Trigonal Co3ISn2N from first principles

Co3ISn2N was built from Ni3ISn2N (R3m; itself made from Co3Sn2S2 by substitution) by replacing Ni by Co.

We optimised the atoms and lattice with plane-wave PBEsol in VASP, keeping the symmetry.

Computing times, on virtual CPUs of a shared server
Method | k-points | One run
PBEsol (VASP) | 9×9×9 | 4.6 min on 6 CPUs
One run is the wall time to compute the 7-atom cell from scratch, at fixed geometry with those k-points, plus any analysis of its bands, orbitals and charges, which differs between methods.

A machine-learned potential finds that this structure, once disturbed, distorts and gains at least 6 meV per atom. The density of states is a broadened average over interpolated bands, and can be 20% or more from the value at the Fermi level itself. The formation energy's elemental references include the I2 molecule. The spins were started parallel, and another order may lie lower.

The crystal is trigonal (R3m). Its primitive cell in JSON:
{"lattice_angstrom": [[1.5748, 4.2107, -2.7276], [-3.1496, 4.2107, 0.0], [1.5748, 4.2107, 2.7276]], "species": ["N", "Co", "Co", "Co", "Sn", "Sn", "I"], "fractional": [[0.7257, 0.7257, 0.7257], [0.5144, 0.968, 0.968], [0.968, 0.5144, 0.968], [0.968, 0.968, 0.5144], [0.5378, 0.5378, 0.5378], [0.9956, 0.9956, 0.9956], [0.2905, 0.2905, 0.2905]]}

Property | PBEsol
Formation energy (eV/atom) | 0.039
Spin moment per atom (μB) | 0.14
Volume per atom (Å³) | 15.50
Density of states at E_F (states/eV per atom) | 0.58

It has no band gap in PBEsol, and the states at the Fermi level are mainly Co d. The machine-learned potential SevenNet-l3i5 has no result, as it relaxes the crystal to another structure.

In PBEsol it is unstable against its elements.